Crystal record: SrNi4Ga2 (I4/mcm)

The starting structure is a calculated one, made by putting other elements into a structure from the Materials Project or the Crystallography Open Database and relaxing it with the learned potential PET-OMat.

Method
r2SCAN: meta-GGA DFT (our DFT code), gave the structure
HSE06: hybrid DFT (our DFT code), at the r2SCAN geometry
PBEsol: plane-wave DFT (our DFT code), relaxed for itself
MACE-MPA-0: machine-learned potential, relaxed for itself

Computing times, on virtual CPUs of a shared AMD EPYC server
Method | k-points | One run
r2SCAN (our DFT code) | 6×6×6 | 93 s on 1 CPU
r2SCAN (VASP) | 6×6×6 | not given
PBEsol (our DFT code) | 6×6×6 | 62 s on 1 CPU
MS0 (VASP) | 6×6×6 | not given
r2SCAN+rVV10 (our DFT code) | 6×6×6 | 72 s on 1 CPU
HSE06 (our DFT code) | 6×6×6 | 80 s on 12 CPUs
MACE-MPA-0 | n/a | under 1 s on 1 CPU
PBEsol+DMFT (w2dynamics) | 6×6×6 | not given
One run is the wall time to compute the 14-atom cell from scratch, at fixed geometry with those k-points, plus any analysis of its bands, orbitals and charges, which differs between methods. DMFT's k-points and times are for primitive cells, which can have fewer atoms, and one run covers its bands and all the iterations of its loop.

The properties listed below are for a state with no moment on Ni. HSE06 tends to make a metal's bands too wide and its moments too large, so a GGA is often nearer to measurement. The density of states is a broadened average over interpolated bands, and can be 20% or more from the value at the Fermi level itself.

Structure
data_SrNi4Ga2
_symmetry_space_group_name_H-M 'I4/mcm'
_symmetry_Int_Tables_number 140
_cell_length_a 7.527
_cell_length_b 7.527
_cell_length_c 7.371
_cell_angle_alpha 90
_cell_angle_beta 90
_cell_angle_gamma 90
loop_
_atom_site_label
_atom_site_fract_x
_atom_site_fract_y
_atom_site_fract_z
Ni1 0.363 0.137 0.1612
Ga1 0.1582 0.3418 0
Sr1 0 0 0.25

Stability
At 0 K, PBEsol finds no imaginary vibration at the zone centre.

Properties
Property | r2SCAN | HSE06 | PBEsol | MACE-MPA-0
Formation energy (eV/atom) | −0.301 | n/a | −0.334 | −0.337
Volume per atom (Å³) | 14.91 | n/a | 14.66 | 15.41
Bulk modulus (GPa) | n/a | n/a | 121 | 95
Density of states within 0.4 eV of E_F (states/eV per atom) | 0.78 | 0.48 | 0.80 | n/a
Shear modulus (GPa) | n/a | n/a | 34 | 34
Debye temperature from elasticity (K) | n/a | n/a | 291 | 294
Highest phonon at Γ (cm⁻¹) | n/a | n/a | 280 | 232

It has no band gap in r2SCAN, and the states at the Fermi level are mainly Ni d. It has none in HSE06 either. Dynamical mean-field theory (PBEsol+DMFT in w2dynamics; U = 8.5 eV and J = 0.93 eV on Ni d) describes the paramagnet at 600 K. Such results depend on U and J. The paramagnet is a Fermi liquid. It has a mass enhancement of 1.4 and no large unscreened d moment.